Orthorhombic Cu2Zn3O5 from first principles

This crystal was derived from Mg2Zn3O5 (Imm2; itself made from ZnO by substitution) by replacing Mg by Cu.

Structure relaxed by PBE in a DFT program. Relaxed separately: the machine-learned potential SevenNet-l3i5.

Computing times, on virtual CPUs of a shared Intel Xeon (Granite Rapids) server
Method | k-points | One run
PBE | 9×9×9 | 2.3 min on 12 CPUs
SevenNet-l3i5 | n/a | 1.4 s on 1 CPU
One run is the wall time to compute the 10-atom cell from scratch, at fixed geometry with those k-points, plus any analysis of its bands, orbitals and charges, which differs between methods.

The density of states is a broadened average over interpolated bands, and can be 20% or more from the value at the Fermi level itself. PBE often misses the gap of magnetic compounds like this one. Bulk Cu2Zn3O5 was computed with parallel spins. At its relaxed geometry under PBE, the lower of two antiparallel starts ends within 15 meV per magnetic atom, so the true order is left open.

The crystal is orthorhombic, Imm2 (No. 44), with a = 3.207 Å, b = 15.933 Å, c = 4.732 Å. Its sites are O 4d (0, 0.3015, 0.753), 4d (0, 0.1011, 0.750), 2b (1/2, 0, 0.240); Cu 4d (0, 0.4037, 0.002); Zn 4d (0, 0.2010, 0.004), 2a (0, 0, 0.994).

At 0 K, SevenNet-l3i5 finds no imaginary vibration in a supercell of 80 atoms.

Property | PBE | SevenNet-l3i5
Formation energy (eV/atom) | −0.960 | −0.963
Spin moment per atom (μB) | 0.19 | n/a
Volume per atom (Å³) | 12.09 | 12.18
Bulk modulus (GPa) | n/a | 125
Density of states at E_F (states/eV per atom) | 0.48 | n/a

It has no band gap in PBE, and the states at the Fermi level are mainly Cu d and O p.